Relaxed structures: Ge3Si3N8

In Ge3Si3N8, one Si atom in 6 (site 2 of 3) was replaced by Al, In or Ce. All runs used one cell of 28 atoms, in which the atoms and the lattice relaxed.

Al substituting for Si (site 2 of 3) in Ge3Si3N8 (Pm), 1 in 6, spin-polarized, relaxed in PBEsol (VASP):
28
Lattice="0 6.0149 0 -7.8578 0 -0.0227 3.9488 3.0075 6.8697" pbc="T T T"
N -2.482 3.005 0.188
N -2.482 6.017 0.188
Ge -2.493 1.504 1.209
Ge -2.499 4.511 1.196
Si -5.592 1.504 1.614
Si -5.591 4.511 1.603
N -6.43 3.006 2.062
N -6.43 6.016 2.062
N -3.988 4.511 2.231
N -3.977 1.504 2.323
N -0.972 1.504 2.281
N -0.987 4.511 2.303
Si -0.195 3.006 2.782
Si -0.195 6.017 2.782
Al -3.655 4.511 4.035
Si -3.667 7.519 4.067
N -2.852 2.939 4.524
N -0.009 2.991 4.519
N -0.009 6.031 4.519
N -2.852 6.084 4.524
N 2.53 4.511 4.77
N 2.586 7.519 4.763
Ge 1.684 3.013 5.235
Ge 1.684 6.01 5.235
Ge -1.457 2.991 5.682
Ge -1.457 6.031 5.682
N -1.466 4.511 6.737
N -1.473 7.519 6.744

In substituting for Si (site 2 of 3) in Ge3Si3N8 (Pm), 1 in 6, spin-polarized, relaxed in PBEsol (VASP):
28
Lattice="0 6.0955 0 -7.936 0 -0.1022 4.0572 3.0478 6.9615" pbc="T T T"
N -2.42 3.029 0.148
N -2.42 6.114 0.148
Ge -2.437 4.572 1.114
Ge -2.471 1.524 1.197
Si -5.604 1.524 1.596
Si -5.632 4.572 1.557
N -6.461 3.044 2.018
N -3.991 4.572 2.038
N -6.461 6.1 2.018
N -3.97 1.524 2.329
N -0.94 1.524 2.274
N -0.968 4.572 2.318
Si -0.167 3.038 2.803
Si -0.167 6.105 2.803
In -3.594 4.572 4.022
Si -3.694 7.619 4.101
N -0.006 3.005 4.548
N -0.006 6.139 4.548
N -2.815 2.851 4.658
N 2.378 4.572 4.698
N -2.815 6.292 4.658
N 2.594 7.619 4.785
Ge 1.681 3.041 5.27
Ge 1.681 6.103 5.27
Ge -1.405 3.011 5.758
Ge -1.405 6.133 5.758
N -1.39 4.572 6.79
N -1.4 7.619 6.805
